Crystal record: TiPb2C3 (P3m1)

TiPb2C3 was modelled from GeSi2C3 (P3m1; itself made from Si by substitution) by replacing Ge by Ti, then replacing Si by Pb.

Method
Quantum ESPRESSO relaxed the cell in PBEsol, with GBRV 1.5 ultrasoft PBEsol pseudopotentials, cutoffs of 60 Ry for the orbitals and 480 Ry for the density, and Gaussian smearing of 0.1 eV. A copy was also relaxed with the machine-learned potential MACE-MPA-0.

Computing times, on virtual CPUs of a shared server
Method | k-points | One run
PBEsol (Quantum ESPRESSO) | 15×15×4 | 4.8 min on 8 CPUs
TPSS (VASP) | 15×15×4 | not given
MACE-MPA-0 | n/a | under 1 s on 1 CPU
One run is the wall time to compute the 6-atom cell from scratch, at fixed geometry with those k-points, plus any analysis of its bands, orbitals and charges, which differs between methods.

A machine-learned potential finds that this structure, once disturbed, distorts and gains at least 754 meV per atom. The density of states is a broadened average over interpolated bands, and can be 20% or more from the value at the Fermi level itself. The formation energy's elemental references include diamond-cubic C.

Properties
Method | Formation energy (eV/atom) | Volume per atom (Å³) | Density of states at E_F (states/eV per atom)
PBEsol | 1.281 | 16.07 | 0.56
MACE-MPA-0 | 1.123 | 15.98 | n/a

It has no band gap in PBEsol, and the states at the Fermi level are mainly Ti d and C p. Local-orbital PBE in the program SIESTA disagrees on the volume per atom, giving 17.22 Å³.

Stability
At 0 K, MACE-MPA-0 finds it unstable, with imaginary vibration at the zone centre (down to 441i cm⁻¹). In PBEsol it is unstable against its elements.

Structure
The crystal is trigonal (P3m1). Its primitive cell in extended XYZ format, in Å:
6
Lattice="3.0194 0 0 -1.5097 2.6148 0 0 0 12.2162" pbc="T T T"
C 0 0 3.219
C 0 1.743 2.664
C 0 0 4.633
Pb 1.51 0.872 6.233
Pb 1.51 0.872 10.162
Ti 0 1.743 0.576